Relaxed structures from a DFT study of Pt on Mg's site in MgO (Fm-3m)

They can include metastable forms and reference structures, such as a clean host or a free molecule. Learned potentials proposed many of the starting structures, and made any amorphous part.

A periodic cell (Mg38O39Pt, charge +2), relaxed in r2SCAN:
78
Lattice="-6.306 4.204 6.306 -6.306 -6.306 4.204 6.306 4.204 6.306" pbc="T T T"
O -2.092 -2.092 2.087
Mg -2.142 0 2.137
O 0.002 -0.001 2.052
Mg -4.163 -4.164 4.199
O -4.213 -2.102 4.2
Mg -2.102 -2.102 4.197
Mg -4.2 0.004 4.202
O -2.089 -0.002 4.199
O -4.212 2.113 4.21
Mg -2.099 2.1 4.202
O 0.002 2.086 4.201
Mg 2.103 2.099 4.202
Mg 0.002 0.003 4.261
Mg -6.305 -4.17 6.343
O -4.212 -4.218 6.291
O -6.303 -2.117 6.287
Mg -4.199 -2.108 6.299
O -2.089 -2.105 6.302
Mg -6.305 -0.058 6.307
O -4.213 -0.003 6.301
Mg -2.103 -0.005 6.305
O 0.002 -0.016 6.32
Mg -4.162 2.059 6.302
O -2.103 2.109 6.305
Mg 0.001 2.1 6.305
O 2.104 2.109 6.306
O -6.304 2.151 6.3
O 0.001 4.201 6.301
O 4.248 4.201 6.301
O -8.409 -2.107 8.413
Mg -6.305 -2.107 8.404
O -4.202 -2.109 8.412
Mg -2.142 -2.106 8.364
Mg -8.405 -0.003 8.402
O -6.304 -0.002 8.388
Mg -4.203 -0.005 8.403
O -2.091 -0.014 8.414
Mg 0.002 0.039 8.371
Mg -6.306 2.06 8.437
O -4.213 2.111 8.392
Mg -2.1 2.101 8.404
O 0.001 2.101 8.419
Mg 2.101 2.103 8.404
Mg -4.162 4.202 8.445
O -2.103 4.205 8.394
Mg 0 4.205 8.402
O 2.103 4.206 8.394
O -10.558 -2.104 10.506
Mg -8.347 -2.104 10.506
Mg -4.265 -2.104 10.505
Pt -0.016 -2.101 10.505
O -8.41 -0.011 10.501
Mg -6.306 -0.003 10.502
O -4.203 -0.011 10.502
Mg -2.142 0.036 10.505
O 0.002 -0.049 10.508
O -6.304 2.113 10.488
Mg -4.199 2.103 10.502
O -2.089 2.099 10.506
Mg 0.002 2.159 10.499
O -4.214 4.202 10.506
Mg -2.103 4.205 10.508
O 0.001 4.218 10.518
O -2.091 6.314 10.516
Mg 0.002 6.269 10.464
Mg -6.303 2.094 12.548
Mg -8.405 -0.002 12.605
O -6.304 0.012 12.606
Mg -4.204 -0.002 12.605
O -2.091 -0.013 12.597
O -4.212 2.099 12.607
Mg -2.102 2.097 12.605
Mg -4.2 4.199 12.611
O -2.089 4.202 12.607
Mg -2.142 6.264 12.608
Mg -4.162 2.1 14.669
O -4.212 4.191 14.721
O -6.304 2.1 14.756

A periodic cell (Mg38O39Pt, atomic moments summing to 1.9 μB), relaxed in r2SCAN:
78
Lattice="-6.306 4.204 6.306 -6.306 -6.306 4.204 6.306 4.204 6.306" pbc="T T T"
O -2.092 -2.09 2.102
Mg -2.105 0.008 2.114
O 0.006 0.008 2.236
Pt -6.303 -6.3 4.21
Mg -4.19 -4.192 4.209
O -4.191 -2.087 4.207
Mg -2.098 -2.091 4.206
Mg -4.196 0.01 4.215
O -2.103 0.01 4.219
O -4.202 2.115 4.216
Mg -2.093 2.108 4.214
O 0.006 2.115 4.219
Mg 2.105 2.108 4.214
Mg 0.006 0.013 4.252
Mg -6.3 -4.194 6.317
O -4.201 -4.204 6.306
O -6.3 -2.096 6.313
Mg -4.196 -2.1 6.307
O -2.103 -2.1 6.303
Mg -6.3 -0.035 6.319
O -4.191 -0.002 6.315
Mg -2.098 0.001 6.316
O 0.006 0.008 6.312
O -6.3 1.981 6.313
Mg -4.19 2.102 6.313
O -2.087 2.1 6.316
Mg 0.006 2.104 6.316
O 2.098 2.1 6.316
O -8.393 -2.1 8.406
Mg -6.3 -2.1 8.409
O -4.208 -2.1 8.405
Mg -2.104 -2.097 8.408
Mg -8.399 0.003 8.414
O -6.3 -0.003 8.42
Mg -4.201 0.002 8.414
O -2.092 0 8.42
Mg 0.006 0.011 8.41
Mg -6.3 2.104 8.418
O -4.202 2.114 8.407
Mg -2.093 2.112 8.414
O 0.006 2.117 8.408
Mg 2.105 2.112 8.415
Mg -4.19 4.212 8.42
O -2.087 4.214 8.422
Mg 0.006 4.215 8.418
O 2.098 4.214 8.423
O -10.373 -2.096 10.516
Mg -8.356 -2.096 10.516
O -6.299 -2.096 10.516
Mg -4.241 -2.096 10.516
O -2.225 -2.096 10.516
O -8.393 0.015 10.512
Mg -6.3 0.011 10.512
O -4.208 0.015 10.512
Mg -2.104 0.012 10.515
O 0.006 0.133 10.515
O -6.3 2.107 10.516
Mg -4.196 2.113 10.512
O -2.103 2.117 10.512
Mg 0.006 2.15 10.509
O -4.191 4.214 10.525
Mg -2.098 4.214 10.521
O 0.006 4.21 10.515
O -2.092 6.319 10.522
Mg 0.006 6.309 10.511
Mg -8.399 0.007 12.614
O -6.3 -0.001 12.609
Mg -4.201 0.007 12.614
O -2.092 0 12.612
Mg -6.3 2.102 12.576
O -4.191 2.105 12.609
Mg -2.098 2.104 12.613
Mg -4.196 4.205 12.622
O -2.103 4.202 12.621
Mg -2.105 6.306 12.62
O -6.3 2.107 14.592
Mg -4.19 2.107 14.714
O -4.201 4.204 14.727

A periodic cell (Mg38O39Pt, charge -2), relaxed in r2SCAN:
78
Lattice="-6.306 4.204 6.306 -6.306 -6.306 4.204 6.306 4.204 6.306" pbc="T T T"
Mg -2.055 -0.015 2.039
O -2.121 -2.126 2.1
O -0.006 -0.112 2.407
Mg -4.215 -4.259 4.198
O -4.192 -2.067 4.194
Mg -2.118 -2.1 4.186
Mg -4.191 0.014 4.201
O -2.128 -0.003 4.23
O -4.204 2.087 4.198
Mg -2.108 2.091 4.207
O -0.008 2.11 4.211
Mg 2.091 2.092 4.206
Mg -0.009 -0.01 4.292
Mg -6.314 -4.258 6.293
O -4.205 -4.212 6.308
O -6.315 -2.065 6.31
Mg -4.215 -2.114 6.291
O -2.141 -2.116 6.274
Mg -6.315 0.01 6.32
O -4.215 -0.001 6.308
Mg -2.12 -0.025 6.314
O -0.009 -0.02 6.31
O -6.313 2.043 6.31
O -2.055 2.046 6.307
O 2.043 2.045 6.306
Mg -4.215 2.124 6.306
Mg -0.005 2.066 6.312
O -3.9 4.092 6.299
O 3.886 4.089 6.299
Mg -2.016 4.18 6.299
Mg 2.001 4.179 6.3
Mg -4.265 4.19 8.345
O -8.379 -2.112 8.373
Mg -6.312 -2.113 8.371
O -4.246 -2.111 8.373
Mg -0.008 -0.062 8.417
Mg -8.418 -0.017 8.403
O -6.314 -0.004 8.412
Mg -4.211 -0.017 8.403
O -2.121 -0.012 8.399
Mg -6.317 2.126 8.393
O -4.205 2.08 8.405
Mg -2.104 2.099 8.406
O -0.01 2.139 8.381
Mg 2.085 2.1 8.406
O -2.078 4.201 8.428
Mg -0.006 4.215 8.413
O 2.065 4.202 8.429
Mg -2.059 -2.124 8.461
O -6.314 -2.111 10.488
Pt -0.012 -1.589 10.517
Mg -2.106 -0.053 10.505
O -8.4 0.003 10.497
Mg -6.313 0 10.49
O -4.226 0.004 10.497
O -0.002 0.397 10.497
O -6.314 2.055 10.529
Mg -4.205 2.105 10.492
O -2.13 2.134 10.5
Mg -0.008 2.244 10.503
O -4.195 4.201 10.537
Mg -2.132 4.217 10.506
O -0.008 4.239 10.518
O -2.119 6.29 10.503
Mg -0.009 6.334 10.527
Mg -6.315 2.056 12.524
O -6.314 -0.053 12.558
Mg -8.414 -0.009 12.605
Mg -4.214 -0.009 12.605
O -2.118 -0.008 12.615
O -4.182 2.087 12.579
Mg -2.108 2.09 12.597
Mg -4.205 4.178 12.621
O -2.11 4.202 12.613
Mg -2.105 6.326 12.613
O -6.312 1.987 14.408
O -4.202 4.192 14.706
Mg -4.261 2.081 14.766

A periodic cell (Mg38O39Pt, charge -4), relaxed in r2SCAN:
78
Lattice="-6.306 4.204 6.306 -6.306 -6.306 4.204 6.306 4.204 6.306" pbc="T T T"
Mg -1.997 0.011 1.981
O -2.114 -2.111 2.08
O -0.074 -0.066 2.594
Mg -4.282 -4.284 4.196
Mg -2.1 -2.074 4.166
O -4.172 -2.048 4.182
Mg -4.182 0.03 4.212
O -4.213 2.096 4.192
Mg -2.103 2.103 4.22
Mg 2.093 2.099 4.208
O -2.15 0.017 4.286
O 0.006 2.138 4.261
Mg -0.009 0.019 4.393
Pt -6.099 -6.086 4.453
Mg -6.303 -4.273 6.236
O -6.377 1.759 6.23
O -3.742 4.123 6.207
O 3.859 4.121 6.208
O -4.16 -4.168 6.338
O -6.3 -2.09 6.301
Mg -4.196 -2.116 6.274
O -2.137 -2.11 6.254
Mg -6.314 -0.099 6.328
O -4.201 -0.025 6.318
Mg -2.127 -0.013 6.338
O -2.028 2.043 6.322
Mg 0.009 2.069 6.338
O 2.056 2.05 6.309
Mg -4.316 2.197 6.313
Mg -1.933 4.193 6.292
O 0.006 -0.013 6.351
O -8.329 -2.112 8.342
Mg -6.301 2.221 8.288
O 0.01 2.201 8.346
Mg -4.273 4.213 8.339
Mg -6.298 -2.122 8.363
O -4.256 -2.104 8.354
Mg -2.068 -2.135 8.436
Mg -8.405 -0.019 8.403
O -6.301 -0.027 8.425
Mg -4.205 -0.007 8.405
O -2.116 -0.025 8.401
O -4.184 2.078 8.412
Mg -2.085 2.1 8.409
Mg 2.094 2.106 8.405
O -2.065 4.218 8.43
Mg 0.01 4.232 8.411
O 2.091 4.217 8.419
Mg 0.003 -0.153 8.503
O -0.072 0.468 10.393
O -6.281 -2.089 10.49
Mg -4.304 -2.109 10.496
Mg -1.999 -0.12 10.501
O -8.363 0.035 10.49
Mg -6.297 0.03 10.474
O -4.223 0.017 10.498
O -6.299 2.057 10.548
Mg -4.202 2.115 10.485
O -2.154 2.176 10.495
Mg -0.005 2.272 10.462
Mg -2.129 4.225 10.513
O 0.005 4.218 10.468
O -2.123 6.285 10.489
O -4.185 4.216 10.565
Mg -0.018 6.336 10.557
O -6.303 -0.055 12.548
Mg -6.315 2.049 12.518
Mg -8.408 0 12.587
Mg -4.202 -0.001 12.599
O -2.13 0.009 12.621
O -4.194 2.083 12.587
Mg -2.115 2.075 12.584
Mg -4.189 4.176 12.642
O -2.135 4.153 12.618
Mg -2.06 6.344 12.597
O -6.378 1.997 14.377
O -4.187 4.204 14.699
Mg -4.311 2.088 14.8

A periodic cell (Mg38O39Pt, charge -3, atomic moments summing to 0.8 μB), relaxed in r2SCAN:
78
Lattice="-6.306 4.204 6.306 -6.306 -6.306 4.204 6.306 4.204 6.306" pbc="T T T"
Pt 0.009 0.009 0.471
Mg -2.063 0.001 2.05
O -2.12 -2.119 2.101
O -0.005 -0.007 2.578
Mg -4.284 -4.292 4.185
O -4.176 -2.068 4.186
Mg -2.106 -2.091 4.186
Mg -4.198 0.018 4.211
O -4.197 2.099 4.179
Mg -2.098 2.101 4.207
Mg 2.1 2.102 4.207
O -2.14 0.009 4.26
O 0.001 2.14 4.26
Mg 0.001 0.014 4.387
Mg -6.305 -4.248 6.248
O -6.307 1.762 6.189
O -4.183 -4.194 6.305
O -6.305 -2.111 6.285
Mg -4.196 -2.122 6.275
O -2.116 -2.113 6.281
Mg -6.305 -0.103 6.305
O -4.19 -0.038 6.309
Mg -2.133 -0.005 6.324
O 0.001 0.003 6.34
O -2.066 2.072 6.308
Mg 0.001 2.093 6.324
O 2.069 2.072 6.308
Mg -4.284 2.184 6.298
O -8.347 -2.108 8.343
O -4.262 -2.108 8.344
O 0.001 2.165 8.345
Mg -6.305 -2.117 8.367
Mg -2.064 -2.112 8.423
Mg 0.001 -0.063 8.43
Mg -8.406 -0.01 8.4
O -6.305 -0.02 8.421
Mg -4.204 -0.01 8.4
O -2.11 -0.004 8.389
Mg -6.305 2.146 8.35
O -4.184 2.084 8.408
Mg -2.096 2.102 8.401
Mg 2.099 2.102 8.402
Mg -4.239 4.205 8.358
O -2.084 4.212 8.416
Mg 0.002 4.221 8.41
O 2.087 4.212 8.415
O -10.163 -2.107 10.378
O -2.443 -2.107 10.38
O 0 0.337 10.369
Mg -8.302 -2.102 10.487
O -6.305 -2.086 10.498
Mg -4.307 -2.102 10.487
Mg -2.021 -0.086 10.491
O -8.369 0.029 10.498
Mg -6.305 0.029 10.49
O -4.24 0.028 10.498
Mg -4.198 2.112 10.492
O -2.128 2.136 10.492
Mg 0.001 2.198 10.458
Mg -2.106 4.222 10.517
O 0.001 4.181 10.457
O -2.107 6.303 10.485
Mg 0.001 6.343 10.536
O -6.305 2.075 10.553
O -4.166 4.213 10.564
Mg -8.41 -0.003 12.59
O -6.305 -0.033 12.583
Mg -4.2 -0.004 12.59
O -2.121 0.009 12.61
Mg -6.305 2.068 12.564
O -4.188 2.091 12.587
Mg -2.107 2.082 12.581
Mg -4.172 4.199 12.63
O -2.115 4.166 12.615
Mg -2.021 6.387 12.604
O -6.306 2.082 14.484
Mg -4.24 2.093 14.729
O -4.194 4.201 14.694

A periodic cell (Mg38O39Pt, charge -1, atomic moments summing to 1 μB), relaxed in r2SCAN:
78
Lattice="-6.306 4.204 6.306 -6.306 -6.306 4.204 6.306 4.204 6.306" pbc="T T T"
O -2.113 -2.095 2.086
Mg -2.131 -0.001 2.053
O -0.008 -0.002 2.261
Mg -4.189 -4.254 4.199
O -4.203 -2.098 4.198
Mg -2.114 -2.092 4.189
Mg -4.211 0.01 4.21
O -2.124 0 4.209
Mg -0.009 0.002 4.242
O -4.209 2.114 4.207
Mg -2.102 2.095 4.201
O -0.008 2.103 4.205
Mg 2.086 2.095 4.201
Mg -6.314 -4.226 6.289
O -4.209 -4.218 6.294
O -6.314 -2.109 6.288
Mg -4.211 -2.115 6.29
O -2.124 -2.105 6.293
Mg -6.315 -0.04 6.304
O -4.203 -0.007 6.302
Mg -2.115 -0.012 6.312
O -0.008 -0.013 6.304
O -6.314 1.949 6.303
Mg -4.188 2.149 6.302
O -2.062 2.064 6.307
Mg -0.007 2.066 6.309
O 2.048 2.064 6.307
Pt 6.298 4.202 6.303
O -8.368 -2.11 8.366
Mg -6.313 -2.112 8.368
O -4.258 -2.11 8.366
Mg -2.131 -2.104 8.45
Mg -8.408 -0.003 8.397
O -6.314 -0.006 8.404
Mg -4.221 -0.003 8.397
O -2.114 -0.01 8.415
Mg -0.008 -0.019 8.418
Mg -6.314 2.117 8.391
O -4.209 2.109 8.392
Mg -2.101 2.101 8.409
O -0.008 2.103 8.402
Mg 2.085 2.101 8.409
Mg -4.19 4.203 8.359
O -2.061 4.208 8.441
Mg -0.007 4.21 8.438
O 2.048 4.208 8.441
O -10.162 -2.104 10.506
Mg -8.29 -2.103 10.506
O -6.314 -2.104 10.505
Mg -4.339 -2.104 10.506
O -2.466 -2.103 10.506
O -8.369 0.035 10.499
Mg -6.313 0.032 10.497
O -4.257 0.035 10.499
Mg -2.132 -0.05 10.505
O -0.008 0.147 10.505
O -6.314 2.111 10.505
Mg -4.209 2.111 10.495
O -2.12 2.106 10.504
Mg -0.009 2.136 10.502
O -4.199 4.204 10.515
Mg -2.112 4.214 10.516
O -0.008 4.204 10.518
O -2.113 6.318 10.513
Mg -0.008 6.322 10.518
Mg -8.409 0.003 12.606
O -6.314 -0.005 12.601
Mg -4.22 0.003 12.606
O -2.113 -0.014 12.6
Mg -6.315 2.095 12.566
O -4.199 2.099 12.599
Mg -2.111 2.09 12.596
Mg -4.208 4.192 12.618
O -2.12 4.198 12.608
Mg -2.132 6.353 12.608
O -6.314 2.1 14.546
O -4.209 4.194 14.721
Mg -4.19 2.1 14.755

A periodic cell (Mg38O39Pt, charge +1, atomic moments summing to 1 μB), relaxed in r2SCAN:
78
Lattice="-6.306 4.204 6.306 -6.306 -6.306 4.204 6.306 4.204 6.306" pbc="T T T"
O -2.101 -2.095 2.083
Mg -2.152 -0.003 2.093
O -0.003 -0.003 2.065
Mg -4.159 -4.208 4.194
O -4.212 -2.112 4.197
Mg -2.105 -2.1 4.192
Mg -4.205 0.001 4.201
O -2.098 -0.005 4.188
Mg -0.001 -0.003 4.228
O -4.21 2.11 4.206
Mg -2.098 2.095 4.193
O -0.003 2.082 4.187
Mg 2.093 2.094 4.193
Mg -6.309 -4.188 6.317
O -4.21 -4.219 6.286
O -6.308 -2.118 6.278
Mg -4.205 -2.109 6.291
O -2.098 -2.105 6.305
Mg -6.307 -0.037 6.298
O -4.211 0.004 6.295
Mg -2.105 -0.01 6.302
O -0.002 -0.023 6.309
O -6.308 2.125 6.297
Mg -4.159 2.1 6.298
O -2.079 2.083 6.299
Mg -0.002 2.087 6.298
O 2.075 2.083 6.3
O -8.386 -2.107 8.384
Mg -6.308 -2.108 8.387
O -4.23 -2.109 8.384
Mg -2.151 -2.107 8.4
Mg -8.405 -0.001 8.396
O -6.309 0.004 8.382
Mg -4.212 -0.002 8.396
O -2.101 -0.015 8.41
Mg -0.003 0.016 8.38
Mg -6.309 2.078 8.419
O -4.21 2.109 8.388
Mg -2.098 2.096 8.402
O -0.003 2.09 8.415
Mg 2.094 2.097 8.403
Mg -4.159 4.201 8.398
O -2.08 4.202 8.413
Mg -0.002 4.202 8.41
O 2.075 4.204 8.413
O -10.354 -2.105 10.501
Mg -8.342 -2.106 10.501
O -6.309 -2.106 10.501
Mg -4.275 -2.106 10.501
O -2.267 -2.106 10.502
Pt -0.005 -2.104 10.501
O -8.386 0.01 10.499
Mg -6.309 0.007 10.499
O -4.231 0.01 10.499
Mg -2.152 -0.005 10.501
O -0.003 -0.031 10.501
O -6.308 2.117 10.49
Mg -4.205 2.104 10.498
O -2.098 2.091 10.502
Mg -0.002 2.132 10.499
O -4.211 4.199 10.493
Mg -2.105 4.204 10.507
O -0.002 4.213 10.52
O -2.102 6.313 10.512
Mg -0.003 6.283 10.481
Mg -8.404 -0.001 12.605
O -6.309 0.012 12.611
Mg -4.213 0 12.606
O -2.102 -0.015 12.592
Mg -6.308 2.097 12.571
O -4.211 2.099 12.611
Mg -2.105 2.094 12.597
Mg -4.205 4.194 12.607
O -2.098 4.208 12.601
Mg -2.152 6.304 12.604
O -6.309 2.097 14.734
Mg -4.159 2.099 14.706
O -4.209 4.19 14.716

A periodic cell (Mg38O39Pt, charge +3, atomic moments summing to 0.9 μB), relaxed in r2SCAN:
78
Lattice="-6.306 4.204 6.306 -6.306 -6.306 4.204 6.306 4.204 6.306" pbc="T T T"
O 0 -0.005 2.026
O -2.095 -2.097 2.082
Mg -2.149 -0.004 2.135
Mg -4.153 -4.167 4.191
O -4.22 -2.109 4.193
Mg -2.108 -2.102 4.194
Mg -4.205 -0.001 4.198
O -2.094 -0.003 4.194
O -4.219 2.109 4.21
Mg -2.106 2.097 4.197
O -0.005 2.08 4.197
Mg 2.095 2.097 4.198
Mg -0.003 0 4.256
Mg -6.312 -4.173 6.345
O -4.22 -4.218 6.284
O -6.31 -2.129 6.28
Mg -4.206 -2.106 6.293
O -2.094 -2.108 6.299
Mg -6.309 -0.074 6.301
O -4.221 0.002 6.299
Mg -2.108 -0.008 6.299
O -0.005 -0.019 6.312
Mg -4.153 2.06 6.301
O -2.099 2.109 6.299
Mg 0.001 2.097 6.301
O 2.101 2.107 6.3
O -6.308 2.165 6.295
O -8.407 -2.111 8.406
Mg -6.307 -2.111 8.399
O -4.206 -2.112 8.407
Mg -2.15 -2.106 8.358
Mg -8.41 -0.009 8.4
O -6.309 -0.006 8.379
Mg -4.208 -0.008 8.4
O -2.092 -0.014 8.412
Mg -0.002 0.043 8.354
Mg -6.311 2.052 8.445
O -4.222 2.107 8.39
Mg -2.107 2.101 8.397
O -0.006 2.101 8.418
Mg 2.095 2.104 8.399
Mg -4.158 4.2 8.439
O -2.1 4.205 8.391
Mg 0.001 4.205 8.398
O 2.1 4.207 8.39
O -10.573 -2.103 10.502
Mg -8.349 -2.105 10.5
O -6.306 -2.107 10.5
Mg -4.264 -2.106 10.501
O -2.04 -2.108 10.5
O 0.002 -0.069 10.502
O -8.406 -0.013 10.497
Mg -6.306 -0.005 10.497
O -4.206 -0.014 10.499
Mg -2.152 0.036 10.5
O -6.31 2.112 10.487
Mg -4.205 2.102 10.503
O -2.091 2.094 10.497
Mg -0.003 2.169 10.496
O -4.218 4.202 10.498
Mg -2.108 4.201 10.506
O -0.005 4.224 10.517
O -2.095 6.312 10.513
Mg -0.002 6.268 10.453
Mg -6.308 2.094 12.544
Mg -8.411 -0.004 12.598
O -6.31 0.014 12.601
Mg -4.209 -0.002 12.602
O -2.096 -0.015 12.59
O -4.218 2.097 12.608
Mg -2.108 2.095 12.597
Mg -4.207 4.195 12.603
O -2.092 4.204 12.605
Mg -2.153 6.262 12.606
Mg -4.158 2.098 14.666
O -4.219 4.192 14.714
O -6.309 2.099 14.774
Pt -6.302 2.103 16.81

A periodic cell (Mg38O39Pt, charge -2), relaxed in r2SCAN:
78
Lattice="-6.306 4.204 6.306 -6.306 -6.306 4.204 6.306 4.204 6.306" pbc="T T T"
Mg -2.058 -0.008 2.049
O -2.14 -2.096 2.118
O -0.064 0.058 2.361
O -4.128 2.026 4.146
Mg -4.248 -4.113 4.2
O -4.204 -2.076 4.2
Mg -2.095 -2.087 4.188
Mg -4.193 -0.018 4.185
O -2.119 -0.01 4.248
Mg -2.071 2.082 4.178
O 0 2.132 4.24
Mg 2.082 2.1 4.189
Mg 0.001 0.012 4.266
Mg -6.307 -4.256 6.248
O -4.219 -4.183 6.32
O -6.312 -2.105 6.316
Mg -4.205 -2.115 6.316
O -2.134 -2.114 6.271
Mg -6.352 -0.082 6.319
Mg -2.066 -0.058 6.324
O -4.2 -0.046 6.319
O 0.004 0.013 6.287
O -6.653 1.795 6.306
Mg -4.022 1.925 6.308
O -2.055 2.086 6.318
Mg 0.005 2.09 6.319
O 2.062 2.084 6.302
Pt -5.694 3.584 6.307
O 0.005 4.205 6.312
O -8.387 -2.12 8.394
Mg -6.308 -2.117 8.398
O -4.225 -2.105 8.399
Mg -8.42 0 8.407
O -6.302 -0.029 8.425
Mg -4.198 -0.029 8.439
O -2.099 -0.014 8.406
Mg -6.302 2.134 8.382
Mg -2.078 2.094 8.442
O -0.003 2.116 8.394
Mg 2.083 2.106 8.404
Mg -4.239 4.193 8.384
O -2.08 4.2 8.428
Mg -0.002 4.21 8.426
O 2.08 4.186 8.41
Mg -2.059 -2.119 8.454
Mg 0.002 -0.065 8.457
O -4.129 2.025 8.467
Mg -8.327 -2.066 10.51
Mg -4.246 -2.097 10.511
O -2.281 -2.103 10.505
O -10.202 -1.775 10.511
Mg -2.045 -0.066 10.507
Mg -6.296 0.017 10.5
O -4.219 -0.004 10.521
O -8.339 0.066 10.503
O -0.009 0.163 10.502
O -6.286 2.095 10.513
Mg -4.18 2.089 10.511
O -2.104 2.109 10.518
Mg -0.019 2.129 10.507
O -4.194 4.2 10.524
Mg -2.113 4.215 10.527
O 0.001 4.184 10.505
O -2.141 6.305 10.484
Mg -0.002 6.336 10.536
Mg -6.309 2.074 12.544
Mg -8.421 0.001 12.6
O -6.305 -0.031 12.598
Mg -4.196 -0.025 12.602
O -2.099 -0.008 12.596
O -4.201 2.069 12.598
Mg -2.12 2.072 12.608
O -2.176 4.125 12.621
Mg -4.218 4.172 12.622
Mg -2.211 6.341 12.612
O -6.369 2.145 14.449
Mg -4.238 2.082 14.74
O -4.218 4.226 14.696

A periodic cell (Mg38O39Pt, charge -3, atomic moments summing to 0.8 μB), relaxed in r2SCAN:
78
Lattice="-6.306 4.204 6.306 -6.306 -6.306 4.204 6.306 4.204 6.306" pbc="T T T"
Mg -2.062 0.002 2.046
O -2.123 -2.102 2.104
O -0.095 0.081 2.43
Mg -4.272 -4.245 4.197
O -4.198 -2.1 4.191
Mg -2.104 -2.096 4.179
Mg -4.197 -0.007 4.212
O -4.162 2.055 4.174
Mg -2.086 2.084 4.202
Mg 2.096 2.087 4.201
O -2.138 -0.008 4.257
Mg -0.005 0.021 4.295
O 0.008 2.135 4.26
Mg -6.315 -4.267 6.23
O -4.206 -4.208 6.311
O -6.299 -2.136 6.313
Mg -4.19 -2.138 6.293
O -2.141 -2.122 6.253
Mg -6.322 -0.158 6.326
O -4.189 -0.047 6.319
Mg -2.1 -0.035 6.327
O 0.005 0.019 6.288
O -6.484 1.668 6.315
Mg -4.178 2.073 6.31
O -2.062 2.066 6.319
Mg 0.015 2.072 6.327
O 2.089 2.072 6.311
Pt -5.907 3.861 6.307
O 0.035 4.193 6.319
Mg 2.041 4.2 6.309
Mg -6.299 2.176 8.329
Mg -4.262 4.192 8.34
O -8.354 -2.13 8.376
Mg -6.292 -2.137 8.391
O -4.223 -2.119 8.383
O -6.294 -0.067 8.442
Mg -8.401 -0.019 8.408
Mg -4.208 -0.019 8.415
O -2.117 -0.003 8.407
O -4.162 2.057 8.437
Mg -2.092 2.102 8.419
O 0.004 2.118 8.379
Mg 2.098 2.093 8.408
O -2.045 4.199 8.45
Mg 0.013 4.212 8.443
O 2.08 4.19 8.429
Mg -2.061 -2.113 8.46
Mg -0.009 -0.075 8.466
Mg -8.242 -2.099 10.511
O -2.357 -2.064 10.508
O -10.062 -1.95 10.514
Mg -6.288 0.026 10.49
O -4.233 0.018 10.512
Mg -2.073 -0.045 10.503
O -8.322 0.056 10.499
O -0.064 0.248 10.496
O -6.291 2.1 10.504
Mg -4.192 2.108 10.496
O -2.126 2.123 10.508
Mg -0.012 2.15 10.486
O -4.189 4.204 10.53
Mg -2.104 4.214 10.532
O 0.01 4.161 10.496
O -2.122 6.302 10.501
Mg 0.006 6.37 10.595
Mg -6.315 2.075 12.514
Mg -8.404 -0.011 12.596
O -6.298 -0.034 12.59
Mg -4.208 -0.013 12.611
O -2.119 -0.004 12.605
O -4.203 2.072 12.591
Mg -2.127 2.063 12.608
O -2.165 4.109 12.624
Mg -4.202 4.171 12.632
Mg -2.084 6.362 12.616
O -6.401 2.16 14.381
O -4.207 4.205 14.71
Mg -4.264 2.078 14.785
